Relaxed structures: MnPt7

A uniaxial stress strained MnPt7 along [110]. Positive strain is tensile. The atoms and the rest of the lattice relaxed, so that the only stress is the imposed one.

MnPt7 (I4/mmm), +0.5% uniaxial strain along [110], spin-polarized, relaxed in PBEsol (VASP):
{"group": "Fmmm", "cell": {"a": 5.496, "b": 5.529, "c": 15.563}, "sites": [["Mn", "4a", 0, 0, 0], ["Pt", "4b", 0, 0, 0.5], ["Pt", "8i", 0, 0, 0.2533], ["Pt", "16j", 0.25, 0.25, 0.1214]]}

MnPt7 (I4/mmm), +0.5% uniaxial strain along [110], spin-polarized, relaxed in r2SCAN (VASP):
{"group": "Fmmm", "cell": {"a": 5.533, "b": 5.566, "c": 15.789}, "sites": [["Mn", "4a", 0, 0, 0], ["Pt", "4b", 0, 0, 0.5], ["Pt", "8i", 0, 0, 0.2542], ["Pt", "16j", 0.25, 0.25, 0.1219]]}

MnPt7 (I4/mmm), +1% uniaxial strain along [110], spin-polarized, relaxed in PBEsol (VASP):
{"group": "Fmmm", "cell": {"a": 5.491, "b": 5.557, "c": 15.525}, "sites": [["Mn", "4a", 0, 0, 0], ["Pt", "4b", 0, 0, 0.5], ["Pt", "8i", 0, 0, 0.2532], ["Pt", "16j", 0.25, 0.25, 0.1214]]}

MnPt7 (I4/mmm), +1% uniaxial strain along [110], spin-polarized, relaxed in r2SCAN (VASP):
{"group": "Fmmm", "cell": {"a": 5.527, "b": 5.594, "c": 15.75}, "sites": [["Mn", "4a", 0, 0, 0], ["Pt", "4b", 0, 0, 0.5], ["Pt", "8i", 0, 0, 0.2541], ["Pt", "16j", 0.25, 0.25, 0.122]]}

MnPt7 (I4/mmm), +1.5% uniaxial strain along [110], spin-polarized, relaxed in PBEsol (VASP):
{"group": "Fmmm", "cell": {"a": 5.486, "b": 5.584, "c": 15.484}, "sites": [["Mn", "4a", 0, 0, 0], ["Pt", "4b", 0, 0, 0.5], ["Pt", "8i", 0, 0, 0.2532], ["Pt", "16j", 0.25, 0.25, 0.1214]]}

MnPt7 (I4/mmm), +1.5% uniaxial strain along [110], spin-polarized, relaxed in r2SCAN (VASP):
{"group": "Fmmm", "cell": {"a": 5.522, "b": 5.622, "c": 15.71}, "sites": [["Mn", "4a", 0, 0, 0], ["Pt", "4b", 0, 0, 0.5], ["Pt", "8i", 0, 0, 0.2541], ["Pt", "16j", 0.25, 0.25, 0.122]]}

MnPt7 (I4/mmm), +1.5% uniaxial strain along [110], other dimensions held, spin-polarized, relaxed in PBEsol (VASP):
{"group": "Fmmm", "cell": {"a": 5.502, "b": 5.584, "c": 15.601}, "sites": [["Mn", "4a", 0, 0, 0], ["Pt", "4b", 0, 0, 0.5], ["Pt", "8i", 0, 0, 0.2534], ["Pt", "16j", 0.25, 0.25, 0.1214]]}

MnPt7 (I4/mmm), +1.5% uniaxial strain along [110], other dimensions held, spin-polarized, relaxed in r2SCAN (VASP):
{"group": "Fmmm", "cell": {"a": 5.539, "b": 5.622, "c": 15.828}, "sites": [["Mn", "4a", 0, 0, 0], ["Pt", "4b", 0, 0, 0.5], ["Pt", "8i", 0, 0, 0.2543], ["Pt", "16j", 0.25, 0.25, 0.122]]}
